CsLaTi2Se6 (P-6m2)

CsLaTi2Se6 was modelled from CsLaZr2Se6 (P-6m2; itself made from BaZrSe3 by substitution) by replacing Zr by Ti.

Method
We optimised the atoms and lattice with plane-wave PBEsol in GPAW, keeping the symmetry. We then ran LAK (VASP) on the result. For comparison we relaxed it with the machine-learned potential PET-OMat-S.

Computing times, on virtual CPUs of a shared server
Method | k-points | One run
PBEsol (GPAW) | 5×5×5 | 2.2 min on 2 CPUs
LAK (VASP) | 5×5×5 | not given
PET-OMat-S | n/a | under 1 s on 1 CPU
One run is the wall time to compute the 10-atom cell from scratch, at fixed geometry with those k-points, plus any analysis of its bands, orbitals and charges, which differs between methods.

A machine-learned potential finds that this structure, once disturbed, distorts and gains at least 86 meV per atom. The density of states is a broadened average over interpolated bands, and can be 20% or more from the value at the Fermi level itself.

Properties
Formation energy (eV/atom): PBEsol gives −1.265, PET-OMat-S gives −1.230
Volume per atom (Å³): PBEsol gives 23.95, PET-OMat-S gives 25.36
Density of states at E_F (states/eV per atom): PBEsol gives 0.36, LAK gives 0.29

It has no band gap in PBEsol, and the states at the Fermi level are mainly Se p.

Stability
At 0 K, PET-OMat-S finds it unstable, with imaginary vibration at the zone centre (down to 86i cm⁻¹).

Structure
The crystal is hexagonal (P-6m2). Its primitive cell in POSCAR format:
CsLaTi2Se6
1.0
6.8859 0 0
-3.443 5.9634 0
0 0 5.8323
Se Ti Cs La
6 2 1 1
Direct
0.8296 0.6593 0.5
0.3407 0.1704 0.5
0.8296 0.1704 0.5
0.1777 0.3554 0
0.6446 0.8223 0
0.1777 0.8223 0
0 0 0.7561
0 0 0.2439
0.6667 0.3333 0
0.3333 0.6667 0.5